PrNi2AsP (P4/nmm)

The starting structure is that of LaIr2As2 (P4/nmm), with La replaced by Pr, Ir replaced by Ni, and the As on one of its sites replaced by P.

Method
VASP relaxed the atoms and the lattice in PBE, with PBE PAW potentials (P, Ni_pv, As, Pr_3), a 520 eV cutoff, Gaussian smearing of 0.1 eV and 7×7×3 k-points along the computed cell's own vectors. The spins are collinear and spin–orbit coupling is left out, so no moment has an orbital part. An atom's moment is the part within a sphere round it, so the atoms' moments needn't add up to the cell's.

Computing times, on virtual CPUs of a shared server
Method | k-points | Work | Runs | Total CPU time
PBE (VASP) | 7×7×3 | 1 cell of 10 atoms, relaxed | 5 | 2.5 h
A total includes any relaxation, mostly from another method's geometry, and further runs for band edges, spin states, other properties or references, whose cells and meshes can differ.

The 4f electrons of Pr are frozen in the core, as in Pr³⁺, so no computed moment includes theirs. By Hund's rules the free ion has 3.2 μB, from spin and orbit together, and a crystal's field can lower that. The PBE formation energy is against the pure elements, each relaxed by the same method, and has no fitted corrections. In a test on known compounds, such values lay typically 0.05 eV per atom from measured enthalpies, and over 0.18 in one case of ten. It doesn't show whether the crystal is stable against other compounds.

Structure
The crystal is tetragonal (P4/nmm). Its 10-atom cell in JSON:
{"lattice_angstrom": [[4.15, 0.0, 0.0], [0.0, 4.15, 0.0], [0.0, 0.0, 9.3527]], "species": ["P", "P", "Ni", "Ni", "Ni", "Ni", "As", "As", "Pr", "Pr"], "fractional": [[0.0, 0.0, 0.0], [0.5, 0.5, 0.0], [0.0, 0.0, 0.5], [0.5, 0.5, 0.5], [0.0, 0.5, 0.8961], [0.5, 0.0, 0.1039], [0.0, 0.5, 0.6325], [0.5, 0.0, 0.3675], [0.0, 0.5, 0.2422], [0.5, 0.0, 0.7578]]}

Spin moments in μB, without the 4f electrons of Pr, in the same order of atoms:
PBE: 0.00 0.00 0.00 0.00 0.00 0.00 0.00 0.00 0.00 0.00

Results
Net spin moment of the 10-atom cell, without the 4f electrons of Pr: PBE gives 0.00 μB
Formation energy: PBE gives −0.913 eV/atom
Volume: PBE gives 16.11 Å³ per atom

In PBE the state given has no atom with a moment of 0.1 μB or more, and no gap or one of under 0.1 eV. Its spins started with sizes of 1.5 μB on Ni. The crystal was first relaxed from a start with parallel spins, and two other patterns of signs were then tried at that geometry. Both ended with much the same moments as the first. An order that wasn't tried may lie lower. The relaxation kept the symmetry of the atoms and their starting spins. Any distortions of under 0.02 Å were then averaged out.